Relaxed structures: Ni2PAs

Biaxial strain was applied to Ni2PAs in the (001) plane. Positive strain is tensile. Indices refer to the conventional cell of the ordered crystal (Amm2). On the hexagonal axes of the simpler crystal in which P and As aren't told apart, (001) is of the type {10-10}. The atoms and the rest of the lattice relaxed, so that the only stress is the imposed one.

Ni2PAs (Amm2), -0.5% biaxial strain in the (001) plane, relaxed in PBEsol (VASP):
{"group": "Amm2", "cell": {"a": 4.884, "b": 3.477, "c": 18.314}, "sites": [["As", "2a", 0, 0, 0.2259], ["As", "2a", 0, 0, 0.5554], ["As", "2b", 0.5, 0, 0.1083], ["Ni", "4c", 0.2523, 0, 0.9908], ["Ni", "4c", 0.2526, 0, 0.3379], ["Ni", "4c", 0.2536, 0, 0.6713], ["P", "2a", 0, 0, 0.8871], ["P", "2b", 0.5, 0, 0.4434], ["P", "2b", 0.5, 0, 0.78]]}

Ni2PAs (Amm2), -1% biaxial strain in the (001) plane, relaxed in PBEsol (VASP):
{"group": "Amm2", "cell": {"a": 4.859, "b": 3.46, "c": 18.418}, "sites": [["As", "2a", 0, 0, 0.2264], ["As", "2a", 0, 0, 0.5559], ["As", "2b", 0.5, 0, 0.1078], ["Ni", "4c", 0.2522, 0, 0.991], ["Ni", "4c", 0.2525, 0, 0.3378], ["Ni", "4c", 0.2535, 0, 0.6712], ["P", "2a", 0, 0, 0.8876], ["P", "2b", 0.5, 0, 0.4429], ["P", "2b", 0.5, 0, 0.7796]]}

Ni2PAs (Amm2), -1.5% biaxial strain in the (001) plane, relaxed in PBEsol (VASP):
{"group": "Amm2", "cell": {"a": 4.835, "b": 3.442, "c": 18.528}, "sites": [["As", "2a", 0, 0, 0.2269], ["As", "2a", 0, 0, 0.5564], ["As", "2b", 0.5, 0, 0.1073], ["Ni", "4c", 0.2521, 0, 0.9911], ["Ni", "4c", 0.2523, 0, 0.3377], ["Ni", "4c", 0.2533, 0, 0.6711], ["P", "2a", 0, 0, 0.8881], ["P", "2b", 0.5, 0, 0.4423], ["P", "2b", 0.5, 0, 0.7791]]}

Ni2PAs (Amm2), -1.5% biaxial strain in the (001) plane, other dimensions held, relaxed in PBEsol (VASP):
{"group": "Amm2", "cell": {"a": 4.835, "b": 3.442, "c": 18.211}, "sites": [["As", "2a", 0, 0, 0.2261], ["As", "2a", 0, 0, 0.5557], ["As", "2b", 0.5, 0, 0.108], ["Ni", "4c", 0.2521, 0, 0.9912], ["Ni", "4c", 0.2526, 0, 0.3377], ["Ni", "4c", 0.2535, 0, 0.671], ["P", "2a", 0, 0, 0.8873], ["P", "2b", 0.5, 0, 0.4432], ["P", "2b", 0.5, 0, 0.7798]]}
